Relaxed structures: BeZnTe2

In BeZnTe2, a fraction x of the Te atoms was replaced by S. Every composition used one cell of 8 atoms with 4 of these sites, and the atoms and the lattice relaxed.

BeZnTe2 (Pmn21), relaxed in SG4 (VASP):
{"group": "Pmn2_1", "cell": {"a": 4.11, "b": 8.257, "c": 5.825}, "sites": [["Be", "2a", 0, 0.6163, 0.9988], ["Te", "2a", 0, 0.39, 0.731], ["Te", "2a", 0, 0.8618, 0.7726], ["Zn", "2a", 0, 0.1353, 0.9993]]}

Be2Zn2Te3S (Pm), relaxed in PBEsol (our DFT code):
{"group": "Pm", "cell": {"a": 5.588, "b": 3.984, "c": 8.089, "beta": 90.46}, "sites": [["Be", "1a", 0.0209, 0, 0.4083], ["Be", "1b", 0.4602, 0.5, 0.614], ["S", "1a", 0.267, 0, 0.6075], ["Te", "1a", 0.224, 0, 0.1384], ["Te", "1b", 0.7236, 0.5, 0.8521], ["Te", "1b", 0.7682, 0.5, 0.4026], ["Zn", "1a", 0.0179, 0, 0.8422], ["Zn", "1b", 0.5148, 0.5, 0.135]]}

Be2Zn2Te3S (Pm), relaxed in SG4 (VASP):
{"group": "Pm", "cell": {"a": 5.574, "b": 3.973, "c": 8.086, "beta": 90.49}, "sites": [["Be", "1a", 0.0214, 0, 0.4086], ["Be", "1b", 0.459, 0.5, 0.6138], ["S", "1a", 0.2684, 0, 0.6067], ["Te", "1a", 0.2222, 0, 0.1385], ["Te", "1b", 0.7223, 0.5, 0.852], ["Te", "1b", 0.7687, 0.5, 0.4037], ["Zn", "1a", 0.0188, 0, 0.8408], ["Zn", "1b", 0.5157, 0.5, 0.1359]]}

Be2Zn2Te3S (Pm), relaxed in r2SCAN+SOC (our DFT code):
{"group": "Pm", "cell": {"a": 5.635, "b": 4.022, "c": 8.161, "beta": 90.49}, "sites": [["Be", "1a", 0.021, 0, 0.4085], ["Be", "1b", 0.4626, 0.5, 0.6141], ["S", "1a", 0.2651, 0, 0.6079], ["Te", "1a", 0.2254, 0, 0.1382], ["Te", "1b", 0.7243, 0.5, 0.8526], ["Te", "1b", 0.7674, 0.5, 0.4013], ["Zn", "1a", 0.017, 0, 0.8432], ["Zn", "1b", 0.5137, 0.5, 0.1344]]}

BeZnTeS (Pm), relaxed in PBEsol (our DFT code):
{"group": "Pm", "cell": {"a": 5.448, "b": 3.868, "c": 7.767, "beta": 90.15}, "sites": [["Be", "1a", 0.0371, 0, 0.3818], ["Be", "1b", 0.4695, 0.5, 0.6127], ["S", "1a", 0.2263, 0, 0.1421], ["S", "1a", 0.2695, 0, 0.6063], ["Te", "1b", 0.723, 0.5, 0.8633], ["Te", "1b", 0.7731, 0.5, 0.3893], ["Zn", "1a", 0.0324, 0, 0.8655], ["Zn", "1b", 0.4657, 0.5, 0.1389]]}

BeZnTeS (Pm), relaxed in SG4 (VASP):
{"group": "Pm", "cell": {"a": 5.437, "b": 3.861, "c": 7.76, "beta": 90.16}, "sites": [["Be", "1a", 0.038, 0, 0.3819], ["Be", "1b", 0.4686, 0.5, 0.6122], ["S", "1a", 0.2251, 0, 0.1423], ["S", "1a", 0.2703, 0, 0.6054], ["Te", "1b", 0.7219, 0.5, 0.8633], ["Te", "1b", 0.7741, 0.5, 0.39], ["Zn", "1a", 0.0333, 0, 0.8648], ["Zn", "1b", 0.4653, 0.5, 0.1399]]}

BeZnTeS (Pm), relaxed in r2SCAN+SOC (our DFT code):
{"group": "Pm", "cell": {"a": 5.49, "b": 3.901, "c": 7.831, "beta": 90.14}, "sites": [["Be", "1a", 0.0371, 0, 0.3816], ["Be", "1b", 0.4711, 0.5, 0.6129], ["S", "1a", 0.227, 0, 0.1422], ["S", "1a", 0.2684, 0, 0.6065], ["Te", "1b", 0.7237, 0.5, 0.8638], ["Te", "1b", 0.7723, 0.5, 0.3884], ["Zn", "1a", 0.0312, 0, 0.866], ["Zn", "1b", 0.4658, 0.5, 0.1385]]}

Be2Zn2TeS3 (Pm), relaxed in PBEsol (our DFT code):
{"group": "Pm", "cell": {"a": 5.29, "b": 3.743, "c": 7.459, "beta": 90.44}, "sites": [["Be", "1a", 0.0508, 0, 0.3828], ["Be", "1b", 0.4855, 0.5, 0.638], ["S", "1a", 0.2258, 0, 0.1292], ["S", "1a", 0.2721, 0, 0.6223], ["S", "1b", 0.7234, 0.5, 0.8597], ["Te", "1b", 0.7734, 0.5, 0.3898], ["Zn", "1a", 0.984, 0, 0.8636], ["Zn", "1b", 0.4816, 0.5, 0.1146]]}

Be2Zn2TeS3 (Pm), relaxed in SG4 (VASP):
{"group": "Pm", "cell": {"a": 5.284, "b": 3.736, "c": 7.449, "beta": 90.48}, "sites": [["Be", "1a", 0.0519, 0, 0.3831], ["Be", "1b", 0.4851, 0.5, 0.6379], ["S", "1a", 0.2247, 0, 0.1295], ["S", "1a", 0.2731, 0, 0.6221], ["S", "1b", 0.7227, 0.5, 0.8595], ["Te", "1b", 0.774, 0.5, 0.3904], ["Zn", "1a", 0.9839, 0, 0.8628], ["Zn", "1b", 0.4813, 0.5, 0.1148]]}

Be2Zn2TeS3 (Pm), relaxed in r2SCAN+SOC (our DFT code):
{"group": "Pm", "cell": {"a": 5.33, "b": 3.771, "c": 7.51, "beta": 90.47}, "sites": [["Be", "1a", 0.0501, 0, 0.3824], ["Be", "1b", 0.4868, 0.5, 0.6384], ["S", "1a", 0.2264, 0, 0.1291], ["S", "1a", 0.2713, 0, 0.6224], ["S", "1b", 0.7235, 0.5, 0.8601], ["Te", "1b", 0.773, 0.5, 0.389], ["Zn", "1a", 0.984, 0, 0.864], ["Zn", "1b", 0.4814, 0.5, 0.1146]]}

BeZnS2 (Pmn21), relaxed in r2SCAN+SOC (our DFT code):
{"group": "Pmn2_1", "cell": {"a": 3.614, "b": 7.278, "c": 5.125}, "sites": [["Be", "2a", 0, 0.6152, 0.9963], ["S", "2a", 0, 0.393, 0.728], ["S", "2a", 0, 0.859, 0.7779], ["Zn", "2a", 0, 0.1368, 0.9994]]}
